Relaxed structures: CaIr2Ge2

In CaIr2Ge2, every Ca atom was replaced by Li, Cd or Eu. Each began in the structure of CaIr2Ge2, and the atoms and the lattice relaxed within its symmetry.

CaIr2Ge2 (I4/mmm), relaxed in PBEsol (our DFT code):
{"group": "I4/mmm", "cell": {"a": 4.136, "c": 10.322}, "sites": [["Ca", "2a", 0, 0, 0], ["Ge", "4e", 0, 0, 0.3763], ["Ir", "4d", 0, 0.5, 0.25]]}

CaIr2Ge2 (I4/mmm), relaxed in LDA (SIESTA):
{"group": "I4/mmm", "cell": {"a": 4.117, "c": 10.25}, "sites": [["Ca", "2a", 0, 0, 0], ["Ge", "4e", 0, 0, 0.3778], ["Ir", "4d", 0, 0.5, 0.25]]}

LiIr2Ge2 (I4/mmm), relaxed in r2SCAN (our DFT code):
{"group": "I4/mmm", "cell": {"a": 4.109, "c": 10.094}, "sites": [["Ge", "4e", 0, 0, 0.3779], ["Ir", "4d", 0, 0.5, 0.25], ["Li", "2a", 0, 0, 0]]}

CdIr2Ge2 (I4/mmm), unstable to distortion according to a learned potential, relaxed in r2SCAN (our DFT code):
{"group": "I4/mmm", "cell": {"a": 4.206, "c": 9.831}, "sites": [["Cd", "2a", 0, 0, 0], ["Ge", "4e", 0, 0, 0.3777], ["Ir", "4d", 0, 0.5, 0.25]]}

CdIr2Ge2 (I4/mmm), unstable to distortion according to a learned potential, relaxed in HSE06 (our DFT code):
{"group": "I4/mmm", "cell": {"a": 4.187, "c": 9.869}, "sites": [["Cd", "2a", 0, 0, 0], ["Ge", "4e", 0, 0, 0.3775], ["Ir", "4d", 0, 0.5, 0.25]]}

CdIr2Ge2 (I4/mmm), unstable to distortion according to a learned potential, relaxed in LDA (SIESTA):
{"group": "I4/mmm", "cell": {"a": 4.175, "c": 9.697}, "sites": [["Cd", "2a", 0, 0, 0], ["Ge", "4e", 0, 0, 0.379], ["Ir", "4d", 0, 0.5, 0.25]]}

EuIr2Ge2 (I4/mmm), spin-polarized, relaxed in PBEsol (our DFT code):
{"group": "I4/mmm", "cell": {"a": 4.138, "c": 10.439}, "sites": [["Eu", "2a", 0, 0, 0], ["Ge", "4e", 0, 0, 0.376], ["Ir", "4d", 0, 0.5, 0.25]]}

EuIr2Ge2 (I4/mmm), spin-polarized, relaxed in r2SCAN (our DFT code):
{"group": "I4/mmm", "cell": {"a": 4.174, "c": 10.534}, "sites": [["Eu", "2a", 0, 0, 0], ["Ge", "4e", 0, 0, 0.3734], ["Ir", "4d", 0, 0.5, 0.25]]}

EuIr2Ge2 (I4/mmm), held on the lattice of CaIr2Ge2, spin-polarized, relaxed in PBEsol (our DFT code):
{"group": "I4/mmm", "cell": {"a": 4.136, "c": 10.322}, "sites": [["Eu", "2a", 0, 0, 0], ["Ge", "4e", 0, 0, 0.3767], ["Ir", "4d", 0, 0.5, 0.25]]}

EuIr2Ge2 (I4/mmm), held on the lattice of CaIr2Ge2, spin-polarized, relaxed in r2SCAN (our DFT code):
{"group": "I4/mmm", "cell": {"a": 4.16, "c": 10.358}, "sites": [["Eu", "2a", 0, 0, 0], ["Ge", "4e", 0, 0, 0.375], ["Ir", "4d", 0, 0.5, 0.25]]}
